Relaxed structures: CdSe

In CdSe, every Cd atom was replaced by Zn, Hg or Pb. Each began in the structure of CdSe, and the atoms and the lattice relaxed within its symmetry.

PbSe (R3m), unstable to distortion according to a learned potential, relaxed in r2SCAN:
{"group": "R3m", "cell": {"a": 5.187, "c": 53.154}, "sites": [["Pb", "3a", 0, 0, 0.0096], ["Pb", "3a", 0, 0, 0.1709], ["Pb", "3a", 0, 0, 0.3936], ["Pb", "3a", 0, 0, 0.6202], ["Pb", "3a", 0, 0, 0.7802], ["Pb", "3a", 0, 0, 0.8958], ["Se", "3a", 0, 0, 0.1171], ["Se", "3a", 0, 0, 0.3405], ["Se", "3a", 0, 0, 0.5663], ["Se", "3a", 0, 0, 0.7252], ["Se", "3a", 0, 0, 0.841], ["Se", "3a", 0, 0, 0.9561]]}

PbSe (R3m), unstable to distortion according to a learned potential, relaxed in PBEsol:
{"group": "R3m", "cell": {"a": 5.125, "c": 51.972}, "sites": [["Pb", "3a", 0, 0, 0.0113], ["Pb", "3a", 0, 0, 0.1708], ["Pb", "3a", 0, 0, 0.3943], ["Pb", "3a", 0, 0, 0.6211], ["Pb", "3a", 0, 0, 0.78], ["Pb", "3a", 0, 0, 0.8966], ["Se", "3a", 0, 0, 0.1155], ["Se", "3a", 0, 0, 0.3401], ["Se", "3a", 0, 0, 0.5657], ["Se", "3a", 0, 0, 0.7239], ["Se", "3a", 0, 0, 0.8405], ["Se", "3a", 0, 0, 0.9566]]}

PbSe (R3m), unstable to distortion according to a learned potential, relaxed in HSE06:
{"group": "R3m", "cell": {"a": 5.189, "c": 53.62}, "sites": [["Pb", "3a", 0, 0, 0.1044], ["Pb", "3a", 0, 0, 0.2196], ["Pb", "3a", 0, 0, 0.3804], ["Pb", "3a", 0, 0, 0.6067], ["Pb", "3a", 0, 0, 0.8295], ["Pb", "3a", 0, 0, 0.9911], ["Se", "3a", 0, 0, 0.044], ["Se", "3a", 0, 0, 0.1587], ["Se", "3a", 0, 0, 0.2739], ["Se", "3a", 0, 0, 0.4335], ["Se", "3a", 0, 0, 0.6592], ["Se", "3a", 0, 0, 0.8825]]}
